AuFeMn2O6 (R3)

AuFeMn2O6 was modelled from CuFeMn2O6 (R3; itself made from NiTiO3 by substitution) by replacing Cu by Au.

Method
The DFT code relaxed the cell in PBEsol, with the DFT code's soft PAW datasets, plane waves to 420 eV, Gaussian smearing of 0.1 eV. A copy was also relaxed with the machine-learned potential SevenNet-l3i5.

Computing times, on virtual CPUs of a shared Intel Xeon (Granite Rapids) server
Method | k-points | One run
PBEsol | 7×7×7 | 2.3 min on 2 CPUs
r2SCAN | 7×7×7 | 3.1 min on 2 CPUs
HSE06 | 4×4×4 | 3.2 min on 4 CPUs
SevenNet-l3i5 | n/a | 1 s on 1 CPU
One run is the wall time to compute the 10-atom cell from scratch, at fixed geometry with those k-points, plus any analysis of its bands, orbitals and charges, which differs between methods.

A machine-learned potential finds that this structure, once disturbed, distorts and gains at least 96 meV per atom. PBEsol often misses the gap of magnetic compounds like this one. The formation energy's elemental references include antiferromagnetic fcc Mn. Bulk AuFeMn2O6 was computed with one antiparallel order, which can lower its symmetry. At its relaxed geometry under PBEsol, the parallel order ends about 195 meV per magnetic atom higher, and no other order was tried.

Structure
The crystal is trigonal (R3). Its primitive cell in POSCAR format:
AuFeMn2O6
1.0
-2.4874 -1.4361 -4.798
0 2.8723 -4.798
2.4874 -1.4361 -4.798
O Mn Fe Au
6 2 1 1
Direct
0.2335 0.5677 0.9115
0.9115 0.2335 0.5677
0.5677 0.9115 0.2335
0.8259 0.437 0.0124
0.0124 0.8259 0.437
0.437 0.0124 0.8259
0.1618 0.1618 0.1618
0.8417 0.8417 0.8417
0.636 0.636 0.636
0.3725 0.3725 0.3725

Properties
Formation energy (eV/atom): PBEsol gives −1.191
Spin moment per atom (μB): PBEsol gives 0.10
Volume per atom (Å³): PBEsol gives 10.28, SevenNet-l3i5 gives 11.08
Bulk modulus (GPa): SevenNet-l3i5 gives 150

It has no band gap in PBEsol, and the states at the Fermi level are mainly Fe d and O p.

Stability
At 0 K, SevenNet-l3i5 finds no imaginary vibration in a supercell of 80 atoms.